Relaxed structures: Ag8In3

Films of Ag8In3 with (100) faces were cut to different thicknesses. Each has the bulk's composition, and bare surfaces. Indices refer to the conventional cell of the ordered crystal (C2/m). On the cubic axes of the simpler crystal in which Ag and In aren't told apart, (100) is of the type {510}. The in-plane lattice was held at the bulk's, and all atoms relaxed.

The (100) surface of Ag8In3 (C2/m), 4.5 Å film, relaxed in r2SCAN:
11
Lattice="4.1896 0 0 0 10.7263 0 0 0 17.0324" pbc="T T F"
Ag 0 8.788 6.849
In 2.095 2.984 7.311
Ag 2.095 6.923 7.274
Ag 0 5.059 7.417
Ag 0 0.987 7.696
In 2.095 9.518 8.516
Ag 0 7.322 9.336
Ag 0 3.25 9.615
In 2.095 5.326 9.722
Ag 2.095 1.386 9.758
Ag 0 10.247 10.184

The (100) surface of Ag8In3 (C2/m), 4.5 Å film, relaxed in PBEsol:
11
Lattice="4.1415 0 0 0 10.5806 0 0 0 17.0324" pbc="T T F"
Ag 0 8.681 6.841
In 2.071 2.935 7.324
Ag 2.071 6.829 7.266
Ag 0 4.984 7.419
Ag 0 0.96 7.732
In 2.071 9.388 8.516
Ag 0 7.236 9.301
Ag 0 3.212 9.614
In 2.071 5.261 9.709
Ag 2.071 1.367 9.766
Ag 0 10.096 10.192

The (100) surface of Ag8In3 (C2/m), 9.0 Å film, relaxed in r2SCAN:
22
Lattice="4.1896 0 0 0 10.7263 0 0 0 21.5172" pbc="T T F"
Ag 0 8.904 6.678
Ag 2.095 7.012 7.028
In 2.095 2.894 7.425
Ag 0 5.013 7.369
Ag 0 0.92 8.049
In 2.095 9.653 8.377
Ag 0 7.416 9.042
In 2.095 5.388 9.405
Ag 0 3.318 9.745
Ag 2.095 1.297 10.046
Ag 0 9.913 10.545
Ag 2.095 7.913 10.972
Ag 0 5.804 11.472
Ag 2.095 3.782 11.772
In 0 1.713 12.112
Ag 2.095 10.41 12.475
In 0 8.174 13.141
Ag 2.095 6.18 13.468
Ag 2.095 2.087 14.148
In 0 4.207 14.092
Ag 0 0.089 14.489
Ag 2.095 8.923 14.84

The (100) surface of Ag8In3 (C2/m), 9.0 Å film, relaxed in PBEsol:
22
Lattice="4.1415 0 0 0 10.5806 0 0 0 21.5172" pbc="T T F"
Ag 0 8.787 6.71
Ag 2.071 6.901 7.056
Ag 0 4.931 7.393
In 2.071 2.844 7.454
Ag 0 0.898 8.077
In 2.071 9.508 8.414
Ag 0 7.313 9.046
In 2.071 5.314 9.421
Ag 0 3.271 9.751
Ag 2.071 1.278 10.059
Ag 0 9.78 10.547
Ag 2.071 7.804 10.97
Ag 0 5.726 11.458
Ag 2.071 3.734 11.767
In 0 1.69 12.096
Ag 2.071 10.271 12.472
In 0 8.077 13.103
Ag 2.071 6.106 13.44
Ag 2.071 2.073 14.124
In 0 4.16 14.063
Ag 0 0.103 14.461
Ag 2.071 8.798 14.807

The (100) surface of Ag8In3 (C2/m), 13.5 Å film, relaxed in r2SCAN:
33
Lattice="4.1896 0 0 0 10.7263 0 0 0 26.0019" pbc="T T F"
Ag 0 8.877 6.636
Ag 2.095 6.989 7.024
In 2.095 2.884 7.397
Ag 0 4.996 7.364
Ag 0 0.951 8.008
In 2.095 9.681 8.315
Ag 0 7.409 8.997
In 2.095 5.37 9.416
Ag 0 3.292 9.756
Ag 2.095 1.289 10.078
Ag 0 9.949 10.47
Ag 2.095 7.951 10.893
Ag 0 5.85 11.429
Ag 2.095 3.752 11.78
In 0 1.637 12.147
Ag 2.095 10.337 12.572
In 0 8.309 13.001
Ag 2.095 6.281 13.43
In 0 4.255 13.855
Ag 2.095 2.14 14.222
Ag 0 0.042 14.573
Ag 2.095 8.667 15.109
Ag 0 6.669 15.532
Ag 2.095 4.603 15.923
Ag 0 2.6 16.246
In 2.095 0.522 16.586
Ag 0 9.209 17.005
In 2.095 6.937 17.687
Ag 0 4.941 17.994
Ag 0 0.896 18.638
In 2.095 3.008 18.605
Ag 2.095 9.629 18.978
Ag 0 7.741 19.366

The (100) surface of Ag8In3 (C2/m), 13.5 Å film, relaxed in PBEsol:
33
Lattice="4.1415 0 0 0 10.5806 0 0 0 26.0019" pbc="T T F"
Ag 0 8.757 6.686
Ag 2.071 6.875 7.066
In 2.071 2.831 7.447
Ag 0 4.913 7.405
Ag 0 0.921 8.055
In 2.071 9.527 8.375
Ag 0 7.305 9.02
In 2.071 5.292 9.449
Ag 0 3.244 9.781
Ag 2.071 1.267 10.106
Ag 0 9.807 10.498
Ag 2.071 7.831 10.915
Ag 0 5.763 11.44
Ag 2.071 3.7 11.795
In 0 1.609 12.144
Ag 2.071 10.196 12.578
In 0 8.196 13.001
Ag 2.071 6.197 13.423
In 0 4.203 13.857
Ag 2.071 2.112 14.206
Ag 0 0.049 14.562
Ag 2.071 8.561 15.087
Ag 0 6.585 15.504
Ag 2.071 4.545 15.896
Ag 0 2.568 16.221
In 2.071 0.52 16.552
Ag 0 9.088 16.982
In 2.071 6.865 17.627
Ag 0 4.891 17.947
Ag 0 0.899 18.597
In 2.071 2.981 18.554
Ag 2.071 9.517 18.935
Ag 0 7.635 19.316
